Computed properties of Co3Ni2Si10 (Immm)

The starting structure is that of CoSi2 (Fm-3m), with 2/5 of the Co replaced by Ni in one ordered arrangement.

We optimised the atoms and lattice with plane-wave PBE in Quantum ESPRESSO, keeping the symmetry. For comparison we relaxed it with the machine-learned potential SevenNet-l3i5.

Computing times, on virtual CPUs of a shared server
Method | k-points | One run
PBE (Quantum ESPRESSO) | 8×8×8 | 5.7 min on 16 CPUs
LAK (VASP) | 8×8×8 | not given
SevenNet-l3i5 | n/a | 1.5 s on 1 CPU
One run is the wall time to compute the 15-atom cell from scratch, at fixed geometry with those k-points, plus any analysis of its bands, orbitals and charges, which differs between methods.

The density of states is a broadened average over interpolated bands, and can be 20% or more from the value at the Fermi level itself. The properties listed below are for a state with no moment on Co or Ni. A review of the runs doubts the density of states, as the k-mesh, or the interpolation on it, may be too coarse. A review of the runs doubts the density of states, as the average over energy may be far from the value at the Fermi level itself, and can even change the other way.

The crystal is orthorhombic (Immm). Its primitive cell in extended XYZ format, in Å:
15
Lattice="0 0 -3.7935 0 -5.3802 0 -9.5184 2.6901 1.8968" pbc="T T T"
Si -1.864 -4.028 0
Si -1.864 -1.352 0
Si 0 -1.357 -1.897
Si 0 -4.023 -1.897
Si -7.655 -1.338 -1.897
Si -7.655 1.338 -1.897
Si -5.74 1.342 0
Si -5.74 -1.342 0
Si -3.778 -1.348 -1.897
Si -3.778 -4.032 -1.897
Co -1.929 -2.69 -1.897
Co 0 0 0
Co -7.589 0 0
Ni -5.697 -2.69 -1.897
Ni -3.822 0 0

At 0 K, SevenNet-l3i5 finds no imaginary vibration in a supercell of 60 atoms.

Property | PBE | SevenNet-l3i5
Formation energy (eV/atom) | −0.438 | −0.462
Volume per atom (Å³) | 12.95 | 12.95
Bulk modulus (GPa) | n/a | 177
Density of states within 0.4 eV of E_F (states/eV per atom) | 0.22 | n/a

It has no band gap in PBE. The tight-binding model GFN1-xTB disagrees on the volume per atom, giving 14.06 Å³.